Relaxed structures: Sn

In pure Sn, every Sn atom was replaced by C or Ge. Each began in the structure of Sn, and the atoms and the lattice relaxed within its symmetry.

Ge (Fd-3m), relaxed in PBEsol+D3(BJ) (VASP):
{"group": "Fd-3m", "origin": 2, "cell": {"a": 5.621}, "sites": [["Ge", "8a", 0.125, 0.125, 0.125]]}
